Crystal record: Cs2AgSb (Cmcm)

This crystal was derived from K2AgSb (C2221) by replacing K by Cs.

Method
Our DFT code relaxed the cell in HSE06, with our DFT code's soft PAW datasets, plane waves to 420 eV, Gaussian smearing of 0.02 eV. A copy was also relaxed with r2SCAN (our DFT code), the machine-learned potential PET-OMat-S+D3(BJ) and LAK (VASP).

Computing times, on virtual CPUs of a shared AMD EPYC server
Method | k-points | One run
HSE06 (our DFT code) | 4×4×4 | 2.3 min on 4 CPUs
r2SCAN (our DFT code) | 4×4×4 | 74 s on 1 CPU
LAK (VASP) | 4×4×4 | not given
Hartree-Fock (our DFT code) | 3×3×3 | 3 min on 2 CPUs
PET-OMat-S+D3(BJ) | n/a | under 1 s on 1 CPU
One run is the wall time to compute the 8-atom cell from scratch, at fixed geometry with those k-points, plus any analysis of its bands, orbitals and charges, which differs between methods. Semilocal runs correct the energies, forces and stresses of Hartree-Fock (our DFT code) for a coarse k-mesh, and a single run's time leaves them out.

Spin-orbit coupling is left out of the properties listed below, though the crystal holds Sb.

Structure
Orthorhombic, Cmcm (No. 63), with a = 11.679 Å, b = 8.593 Å, c = 6.890 Å
Cs 8g (0.1681, 0.153, 1/4)
Ag 4b (0, 1/2, 0)
Sb 4c (0, 0.743, 1/4)

Properties
Property | Method and value
Band gap (eV) | HSE06 gives 1.75, r2SCAN gives 1.45, LAK gives 1.43
Formation energy (eV/atom) | HSE06 gives −0.456, r2SCAN gives −0.509, PET-OMat-S+D3(BJ) gives −0.361, LAK gives −0.510
Volume per atom (Å³) | HSE06 gives 43.22, r2SCAN gives 42.52, PET-OMat-S+D3(BJ) gives 41.01, LAK gives 44.72
Bulk modulus (GPa) | PET-OMat-S+D3(BJ) gives 15
Harmonic-mean hole mass (m_e) | r2SCAN gives 1.53
Shear modulus (GPa) | PET-OMat-S+D3(BJ) gives 8
Debye temperature from elasticity (K) | PET-OMat-S+D3(BJ) gives 120

Hartree-Fock typically makes a semiconductor's gap 5.9 eV too wide. Hartree-Fock in our DFT code disagrees on the band gap, giving 5.71 eV. GAM typically makes a semiconductor's gap 0.7 eV too narrow. GAM in the program VASP disagrees on the band gap, giving 0.73 eV.

Stability
At 0 K, HSE06 finds no imaginary vibration at the zone centre.